Relaxed structures: CaAg2Zn2

One point defect at a time was put into CaAg2Zn2: Ca vacancy; Zn vacancy; Ag vacancy. The perfect cell has 25 atoms. Its lattice was held, and the atoms relaxed.

CaAg2Zn2 (I4/mmm), relaxed in r2SCAN+D3(BJ)-ATM:
{"group": "I4/mmm", "cell": {"a": 4.198, "c": 11.168}, "sites": [["Ag", "4d", 0, 0.5, 0.25], ["Ca", "2a", 0, 0, 0], ["Zn", "4e", 0, 0, 0.3912]]}

A neutral Ca vacancy in CaAg2Zn2 (I4/mmm), 25-atom cell, relaxed in r2SCAN:
{"group": "I4/m", "cell": {"a": 9.453, "c": 11.188}, "sites": [["Ag", "4d", 0, 0.5, 0.25], ["Ag", "16i", 0.1021, 0.7987, 0.2556], ["Ca", "8h", 0.0945, 0.3014, 0.5], ["Zn", "4e", 0, 0, 0.3911], ["Zn", "16i", 0.0951, 0.291, 0.109]]}

A neutral Ca vacancy in CaAg2Zn2 (I4/mmm), 25-atom cell, relaxed in PBEsol:
{"group": "I4/m", "cell": {"a": 9.326, "c": 11.169}, "sites": [["Ag", "4d", 0, 0.5, 0.25], ["Ag", "16i", 0.1024, 0.798, 0.2572], ["Ca", "8h", 0.0935, 0.3017, 0.5], ["Zn", "4e", 0, 0, 0.392], ["Zn", "16i", 0.0939, 0.2885, 0.1083]]}

A neutral Ca vacancy in CaAg2Zn2 (I4/mmm), 25-atom cell, relaxed in r2SCAN+D3(BJ)-ATM:
{"group": "I4/m", "cell": {"a": 9.387, "c": 11.168}, "sites": [["Ag", "4d", 0, 0.5, 0.25], ["Ag", "16i", 0.1021, 0.7984, 0.2561], ["Ca", "8h", 0.094, 0.3017, 0.5], ["Zn", "4e", 0, 0, 0.3917], ["Zn", "16i", 0.0947, 0.2896, 0.1084]]}

A neutral Zn vacancy in CaAg2Zn2 (I4/mmm), 25-atom cell, relaxed in r2SCAN:
{"group": "I4", "cell": {"a": 9.453, "c": 11.188}, "sites": [["Ag", "4b", 0, 0.5, 0.349], ["Ag", "8c", 0.0962, 0.8083, 0.8538], ["Ag", "8c", 0.102, 0.798, 0.3492], ["Ca", "2a", 0, 0, 0.5981], ["Ca", "8c", 0.0995, 0.2987, 0.0991], ["Zn", "2a", 0, 0, 0.2106], ["Zn", "8c", 0.0977, 0.2982, 0.7092], ["Zn", "8c", 0.1014, 0.3015, 0.4891]]}

A neutral Zn vacancy in CaAg2Zn2 (I4/mmm), 25-atom cell, relaxed in PBEsol:
{"group": "I4", "cell": {"a": 9.326, "c": 11.169}, "sites": [["Ag", "4b", 0, 0.5, 0.3494], ["Ag", "8c", 0.0962, 0.8082, 0.8558], ["Ag", "8c", 0.1021, 0.7994, 0.3478], ["Ca", "2a", 0, 0, 0.5988], ["Ca", "8c", 0.0996, 0.299, 0.0988], ["Zn", "2a", 0, 0, 0.2052], ["Zn", "8c", 0.0974, 0.2973, 0.7092], ["Zn", "8c", 0.1001, 0.3003, 0.4899]]}

A neutral Zn vacancy in CaAg2Zn2 (I4/mmm), 25-atom cell, relaxed in r2SCAN+D3(BJ)-ATM:
{"group": "I4", "cell": {"a": 9.387, "c": 11.168}, "sites": [["Ag", "4b", 0, 0.5, 0.3492], ["Ag", "8c", 0.0962, 0.8083, 0.8551], ["Ag", "8c", 0.1019, 0.7989, 0.3484], ["Ca", "2a", 0, 0, 0.5984], ["Ca", "8c", 0.0995, 0.2987, 0.0989], ["Zn", "2a", 0, 0, 0.207], ["Zn", "8c", 0.0975, 0.2978, 0.7091], ["Zn", "8c", 0.1008, 0.3009, 0.4898]]}

A neutral Ag vacancy in CaAg2Zn2 (I4/mmm), 25-atom cell, relaxed in r2SCAN:
{"group": "I-4", "cell": {"a": 9.453, "c": 11.188}, "sites": [["Ag", "2c", 0, 0.5, 0.25], ["Ag", "8g", 0.1093, 0.7966, 0.2493], ["Ag", "8g", 0.1102, 0.8203, 0.7639], ["Ca", "2a", 0, 0, 0], ["Ca", "8g", 0.1111, 0.2879, 0.4993], ["Zn", "4e", 0, 0, 0.3889], ["Zn", "8g", 0.0766, 0.3582, 0.8503], ["Zn", "8g", 0.089, 0.3141, 0.0892]]}

A neutral Ag vacancy in CaAg2Zn2 (I4/mmm), 25-atom cell, relaxed in PBEsol:
{"group": "I-4", "cell": {"a": 9.326, "c": 11.169}, "sites": [["Ag", "2c", 0, 0.5, 0.25], ["Ag", "8g", 0.1087, 0.8221, 0.7652], ["Ag", "8g", 0.1115, 0.7966, 0.2481], ["Ca", "2a", 0, 0, 0], ["Ca", "8g", 0.1127, 0.287, 0.4977], ["Zn", "4e", 0, 0, 0.3895], ["Zn", "8g", 0.0764, 0.3618, 0.8504], ["Zn", "8g", 0.0891, 0.315, 0.0886]]}

A neutral Ag vacancy in CaAg2Zn2 (I4/mmm), 25-atom cell, relaxed in r2SCAN+D3(BJ)-ATM:
{"group": "I-4", "cell": {"a": 9.387, "c": 11.168}, "sites": [["Ag", "2c", 0, 0.5, 0.25], ["Ag", "8g", 0.1095, 0.821, 0.7648], ["Ag", "8g", 0.1102, 0.7965, 0.2486], ["Ca", "2a", 0, 0, 0], ["Ca", "8g", 0.1122, 0.2873, 0.4985], ["Zn", "4e", 0, 0, 0.3893], ["Zn", "8g", 0.0762, 0.3608, 0.8505], ["Zn", "8g", 0.0889, 0.3148, 0.088]]}
